Computed properties of TiGe3C4 (R3m)

This crystal was derived from TiSi3C4 (R3m; itself made from SiC by substitution) by replacing Si by Ge.

How was it computed?
r2SCAN: meta-GGA DFT (VASP), gave the structure
HSE06: hybrid DFT (VASP), at the r2SCAN geometry

Computing times, on virtual CPUs of a shared Intel Xeon server
Method | k-points | One run
r2SCAN (VASP) | 9×9×9 | not given
revTPSS (VASP) | 9×9×9 | not given
SCAN+rVV10 (VASP) | 9×9×9 | not given
HSE06 (VASP) | 5×5×5 | not given
HSEsol (VASP) | 5×5×5 | not given
PBEsol+DMFT (w2dynamics) | 12×12×12 | 7.4 min on 8 CPUs
One run is the wall time to compute the 8-atom cell from scratch, at fixed geometry with those k-points, plus any analysis of its bands, orbitals and charges, which differs between methods. DMFT's k-points and times are for primitive cells, which can have fewer atoms, and one run covers its bands and all the iterations of its loop.

The formation energy's elemental references include diamond-cubic C. A mobility here is the drift mobility that phonons alone allow, with no impurities, defects or alloy disorder; a Hall mobility can be 0.6 to 2 times that. It is from the Boltzmann equation at the r2SCAN geometry, with bands fitted to a separate HSE06 run and spin–orbit coupling added. The phonons and couplings are PBEsol's, as the program for them takes no meta-GGA. The phonons are adjusted to match the speeds of sound and zone-centre vibrations of r2SCAN (VASP), and PBEsol's permittivity is lowered by a rule tuned to measured ones. In tests with r2SCAN the mobility was 0.7 to 1.2 times the highest measured one for the purest crystals (Si, Ge, GaAs and InP). Across 33 crystals this ratio was typically 1.3, as it was with PBEsol, and between 0.8 and 5 in four cases out of five. A change of under about 10% can be numerical.

Where are the atoms?
{"space_group": "R3m (No. 160, hexagonal axes)", "abc_angstrom": [3.254, 3.254, 32.116], "angles": [90, 90, 120], "sites": [["C", "3a", 0, 0, 0.9981], ["C", "3a", 0, 0, 0.2493], ["C", "3a", 0, 0, 0.5008], ["C", "3a", 0, 0, 0.7518], ["Ge", "3a", 0, 0, 0.8134], ["Ge", "3a", 0, 0, 0.3115], ["Ge", "3a", 0, 0, 0.5626], ["Ti", "3a", 0, 0, 0.0624]]}

What does the calculation predict?
Property | Method and value
Band gap (eV) | r2SCAN gives 1.13, HSE06 gives 1.58
Formation energy (eV/atom) | r2SCAN gives 0.190
Volume per atom (Å³) | r2SCAN gives 12.27
Electron mobility at 300 K (mean over directions), in cm²/(V s) | r2SCAN gives 153

In r2SCAN the gap is indirect; the valence edge is mainly C p; the conduction edge is mainly Ti d. AM05 in the program VASP disagrees on the formation energy, giving 0.343 eV/atom. Local-orbital vdW-DF-cx in the program SIESTA disagrees on the formation energy, giving 0.331 eV/atom. Dynamical mean-field theory (PBEsol+DMFT in w2dynamics; U = 3.7 eV and J = 0.57 eV on Ti d) describes the paramagnet at 600 K. Such results depend on U and J, and a gap is typically 0.6 eV off. The paramagnet is an insulator, whose states are 10% Ti d just below the gap and 67% just above. It has a gap of about 1.0 eV and no large unscreened d moment.

What is known of its stability?
At 0 K, r2SCAN finds no imaginary vibration at the zone centre. In r2SCAN it is unstable against its elements.